Relaxed structures: Ti3C2

Hydrostatic pressure was applied to Ti3C2. The atoms and the lattice relaxed at each pressure.

Ti3C2 (P63/mmc), at 2 GPa, relaxed in PBEsol (Quantum ESPRESSO):
{"group": "P6_3/mmc", "cell": {"a": 3.03, "c": 14.898}, "sites": [["C", "4f", "1/3", "2/3", 0.0859], ["Ti", "2a", 0, 0, 0], ["Ti", "4f", "1/3", "2/3", 0.657]]}

Ti3C2 (P63/mmc), at 4 GPa, relaxed in PBEsol (Quantum ESPRESSO):
{"group": "P6_3/mmc", "cell": {"a": 3.019, "c": 14.824}, "sites": [["C", "4f", "1/3", "2/3", 0.0861], ["Ti", "2a", 0, 0, 0], ["Ti", "4f", "1/3", "2/3", 0.6577]]}

Ti3C2 (P63/mmc), at 6 GPa, relaxed in PBEsol (Quantum ESPRESSO):
{"group": "P6_3/mmc", "cell": {"a": 3.008, "c": 14.753}, "sites": [["C", "4f", "1/3", "2/3", 0.0863], ["Ti", "2a", 0, 0, 0], ["Ti", "4f", "1/3", "2/3", 0.6584]]}

Ti3C2 (P63/mmc), at 8 GPa, relaxed in PBEsol (Quantum ESPRESSO):
{"group": "P6_3/mmc", "cell": {"a": 2.998, "c": 14.688}, "sites": [["C", "4f", "1/3", "2/3", 0.0865], ["Ti", "2a", 0, 0, 0], ["Ti", "4f", "1/3", "2/3", 0.659]]}
